Relaxed structures: ScAg2

A uniaxial stress strained ScAg2 along [110]. Positive strain is tensile. The atoms and the rest of the lattice relaxed, so that the only stress is the imposed one.

ScAg2 (I4/mmm), +0.5% uniaxial strain along [110], relaxed in PBE:
{"group": "Fmmm", "cell": {"a": 5.044, "b": 5.068, "c": 8.959}, "sites": [["Ag", "8i", 0, 0, 0.3339], ["Sc", "4a", 0, 0, 0]]}

ScAg2 (I4/mmm), +1% uniaxial strain along [110], relaxed in PBE:
{"group": "Fmmm", "cell": {"a": 5.045, "b": 5.093, "c": 8.941}, "sites": [["Ag", "8i", 0, 0, 0.3339], ["Sc", "4a", 0, 0, 0]]}

ScAg2 (I4/mmm), +1.5% uniaxial strain along [110], relaxed in PBE:
{"group": "Fmmm", "cell": {"a": 5.046, "b": 5.119, "c": 8.925}, "sites": [["Ag", "8i", 0, 0, 0.3339], ["Sc", "4a", 0, 0, 0]]}

ScAg2 (I4/mmm), +1.5% uniaxial strain along [110], other dimensions held, relaxed in PBE:
{"group": "Fmmm", "cell": {"a": 5.043, "b": 5.119, "c": 8.977}, "sites": [["Ag", "8i", 0, 0, 0.334], ["Sc", "4a", 0, 0, 0]]}
